Trigonal MgLa2S3 from first principles

MgLa2S3 was built from CaLa2S3 (P-3m1) by replacing Ca by Mg.

We optimised the atoms and lattice with plane-wave r2SCAN in VASP, keeping the symmetry. For comparison we relaxed it with PBEsol (VASP) and the machine-learned potential PET-MAD-S 1.6.

Computing times, on virtual CPUs of a shared Intel Xeon server
Method | k-points | One run
r2SCAN (VASP) | 10×10×4 | not given
r2SCAN (GPAW) | 10×10×4 | 14 min on 8 CPUs
PBEsol (VASP) | 10×10×4 | not given
TPSS (VASP) | 10×10×4 | not given
TM (VASP) | 10×10×4 | not given
PET-MAD-S 1.6 | n/a | under 1 s on 1 CPU
One run is the wall time to compute the 6-atom cell from scratch, at fixed geometry with those k-points, plus any analysis of its bands, orbitals and charges, which differs between methods.

The formation energy's elemental references include the S8 molecule. The density of states is a broadened average over interpolated bands, and can be 20% or more from the value at the Fermi level itself.

The crystal is trigonal, P-3m1 (No. 164), with a = 3.978 Å, c = 10.056 Å. Its sites are S 1b (0, 0, 1/2), 2d (2/3, 1/3, 0.1388); Mg 1a (0, 0, 0); La 2d (1/3, 2/3, 0.3312).

Formation energy (eV/atom): r2SCAN gives −2.111, PBEsol gives −1.918, PET-MAD-S 1.6 gives −2.118
Volume per atom (Å³): r2SCAN gives 22.97, PBEsol gives 22.21, PET-MAD-S 1.6 gives 23.07
Bulk modulus (GPa): PET-MAD-S 1.6 gives 79
Density of states within 0.4 eV of E_F (states/eV per atom): r2SCAN gives 0.31, PBEsol gives 0.33

It has no band gap in r2SCAN, and the states at the Fermi level are mainly La d and La f.

At 0 K, PET-MAD-S 1.6 finds no imaginary vibration in a supercell of 24 atoms.